Computed properties of Al6N3P2As (Pm)

The starting structure is that of AlP (F-43m), with 1/2 of the P replaced by N and 1/6 of the P replaced by As in one ordered arrangement.

r2SCAN: meta-GGA DFT (VASP), gave the structure
HSE06: hybrid DFT (VASP), at the r2SCAN geometry
PBEsol: plane-wave DFT (VASP), relaxed for itself
SevenNet-0: machine-learned potential, relaxed for itself

Computing times, on virtual CPUs of a shared Intel Xeon server
Method | k-points | One run
r2SCAN (VASP) | 5×9×4 | 2.9 min on 2 CPUs
PBEsol (VASP) | 5×9×4 | 2.3 min on 1 CPU
MS-PBEl (VASP) | 5×9×4 | 6.1 min on 1 CPU
SCAN (VASP) | 5×9×4 | 11 min on 1 CPU
HSE06 (VASP) | 6×10×4 | 18 min on 16 CPUs
SevenNet-0 | n/a | under 1 s on 1 CPU
One run is the wall time to compute the 12-atom cell from scratch, at fixed geometry with those k-points, plus any analysis of its bands, orbitals and charges, which differs between methods. HSE06 (VASP) takes its exact exchange from every second k-point along each axis.

The formation energy's elemental references include orthorhombic P. The density of states is a broadened average over interpolated bands, and can be 20% or more from the value at the Fermi level itself.

data_Al6N3P2As
_symmetry_space_group_name_H-M 'Pm'
_symmetry_Int_Tables_number 6
_cell_length_a 6.078
_cell_length_b 3.48
_cell_length_c 8.466
_cell_angle_alpha 90
_cell_angle_beta 91.7
_cell_angle_gamma 90
loop_
_atom_site_label
_atom_site_fract_x
_atom_site_fract_y
_atom_site_fract_z
N1 0.1812 0.5 0.1062
N2 0.3414 0 0.4125
N3 0.4826 0.5 0.7278
Al1 0.0412 0 0.0489
Al2 0.44 0.5 0.9623
Al3 0.628 0 0.3306
Al4 0.2124 0.5 0.3334
Al5 0.3675 0 0.6402
Al6 0.7874 0.5 0.6888
P1 0.6501 0 0.0615
P2 0.8426 0.5 0.4188
As1 0.0255 0 0.7691

Band gap (eV): r2SCAN gives 0.09, HSE06 gives 0.43, PBEsol gives 0.00
Formation energy (eV/atom): r2SCAN gives −0.902, PBEsol gives −0.767, SevenNet-0 gives −0.730
Volume per atom (Å³): r2SCAN gives 14.92, PBEsol gives 14.87, SevenNet-0 gives 15.15
Bulk modulus (GPa): SevenNet-0 gives 100
Density of states within 0.4 eV of E_F (states/eV per atom): PBEsol gives 0.06

At 0 K, SevenNet-0 finds no imaginary vibration in a supercell of 24 atoms.